Relaxed structures: CeGa

The crystal structure of CeGa was changed from Cmcm to CuPt type or CsCl type. The composition was held, and the atoms and the lattice relaxed within each structure's symmetry.

CeGa (Cmcm), spin-polarized, relaxed in PBEsol (GPAW):
{"group": "Cmcm", "cell": {"a": 4.289, "b": 11.028, "c": 4.071}, "sites": [["Ce", "4c", 0, 0.1469, 0.75], ["Ga", "4c", 0, 0.4287, 0.75]]}

CeGa (Cmcm), spin-polarized, relaxed in PBEsol+D3(BJ) (VASP):
{"group": "Cmcm", "cell": {"a": 4.14, "b": 10.941, "c": 3.994}, "sites": [["Ce", "4c", 0, 0.1527, 0.75], ["Ga", "4c", 0, 0.4311, 0.75]]}

CeGa (R-3m), unstable to distortion according to a learned potential, relaxed in PBEsol (GPAW):
{"group": "R-3m", "cell": {"a": 3.037, "c": 15.736}, "sites": [["Ce", "3a", 0, 0, 0], ["Ga", "3b", 0, 0, 0.5]]}

CeGa (R-3m), unstable to distortion according to a learned potential, relaxed in PBEsol+D3(BJ) (VASP):
{"group": "R-3m", "cell": {"a": 2.961, "c": 15.591}, "sites": [["Ce", "3a", 0, 0, 0], ["Ga", "3b", 0, 0, 0.5]]}

CeGa (R-3m), unstable to distortion according to a learned potential, relaxed in OFR2 (VASP):
{"group": "R-3m", "cell": {"a": 3.015, "c": 15.845}, "sites": [["Ce", "3a", 0, 0, 0], ["Ga", "3b", 0, 0, 0.5]]}

CeGa (R-3m), unstable to distortion according to a learned potential, relaxed in r2SCAN (VASP):
{"group": "R-3m", "cell": {"a": 3.054, "c": 15.994}, "sites": [["Ce", "3a", 0, 0, 0], ["Ga", "3b", 0, 0, 0.5]]}

CeGa (Pm-3m), spin-polarized, unstable to distortion according to a learned potential, relaxed in PBEsol (GPAW):
{"group": "Pm-3m", "cell": {"a": 3.58}, "sites": [["Ce", "1a", 0, 0, 0], ["Ga", "1b", 0.5, 0.5, 0.5]]}

CeGa (Pm-3m), spin-polarized, unstable to distortion according to a learned potential, relaxed in PBEsol+D3(BJ) (VASP):
{"group": "Pm-3m", "cell": {"a": 3.52}, "sites": [["Ce", "1a", 0, 0, 0], ["Ga", "1b", 0.5, 0.5, 0.5]]}

CeGa (Pm-3m), spin-polarized, unstable to distortion according to a learned potential, relaxed in OFR2 (VASP):
{"group": "Pm-3m", "cell": {"a": 3.627}, "sites": [["Ce", "1a", 0, 0, 0], ["Ga", "1b", 0.5, 0.5, 0.5]]}

CeGa (Pm-3m), spin-polarized, unstable to distortion according to a learned potential, relaxed in r2SCAN (VASP):
{"group": "Pm-3m", "cell": {"a": 3.677}, "sites": [["Ce", "1a", 0, 0, 0], ["Ga", "1b", 0.5, 0.5, 0.5]]}
